Relaxed structures: TbRhSi3

Biaxial strain was applied to TbRhSi3 in the (001) plane. Positive strain is tensile. Indices refer to the conventional cell of the ordered crystal (I4mm). The atoms and the rest of the lattice relaxed, so that the only stress is the imposed one.

TbRhSi3 (I4mm), spin-polarized, relaxed in PBE (VASP):
{"group": "I4mm", "cell": {"a": 4.176, "c": 9.824}, "sites": [["Rh", "2a", 0, 0, 0.3474], ["Si", "2a", 0, 0, 0.5855], ["Si", "4b", 0, 0.5, 0.2356], ["Tb", "2a", 0, 0, 0.0019]]}

TbRhSi3 (I4mm), -1.5% biaxial strain in the (001) plane, spin-polarized, relaxed in PBE (VASP):
{"group": "I4mm", "cell": {"a": 4.114, "c": 9.933}, "sites": [["Rh", "2a", 0, 0, 0.3485], ["Si", "2a", 0, 0, 0.584], ["Si", "4b", 0, 0.5, 0.2347], ["Tb", "2a", 0, 0, 0.0041]]}

TbRhSi3 (I4mm), -0.75% biaxial strain in the (001) plane, spin-polarized, relaxed in PBE (VASP):
{"group": "I4mm", "cell": {"a": 4.145, "c": 9.884}, "sites": [["Rh", "2a", 0, 0, 0.3481], ["Si", "2a", 0, 0, 0.5849], ["Si", "4b", 0, 0.5, 0.2353], ["Tb", "2a", 0, 0, 0.0024]]}

TbRhSi3 (I4mm), +0.75% biaxial strain in the (001) plane, spin-polarized, relaxed in PBE (VASP):
{"group": "I4mm", "cell": {"a": 4.208, "c": 9.762}, "sites": [["Rh", "2a", 0, 0, 0.3466], ["Si", "2a", 0, 0, 0.5861], ["Si", "4b", 0, 0.5, 0.236], ["Tb", "2a", 0, 0, 0.0013]]}

TbRhSi3 (I4mm), +1.5% biaxial strain in the (001) plane, spin-polarized, relaxed in PBE (VASP):
{"group": "I4mm", "cell": {"a": 4.239, "c": 9.701}, "sites": [["Rh", "2a", 0, 0, 0.346], ["Si", "2a", 0, 0, 0.5869], ["Si", "4b", 0, 0.5, 0.2363], ["Tb", "2a", 0, 0, 0.0006]]}

TbRhSi3 (I4mm), +1.5% biaxial strain in the (001) plane, other dimensions held, spin-polarized, relaxed in PBE (VASP):
{"group": "I4mm", "cell": {"a": 4.239, "c": 9.824}, "sites": [["Rh", "2a", 0, 0, 0.3457], ["Si", "2a", 0, 0, 0.5852], ["Si", "4b", 0, 0.5, 0.2361], ["Tb", "2a", 0, 0, 0.0029]]}
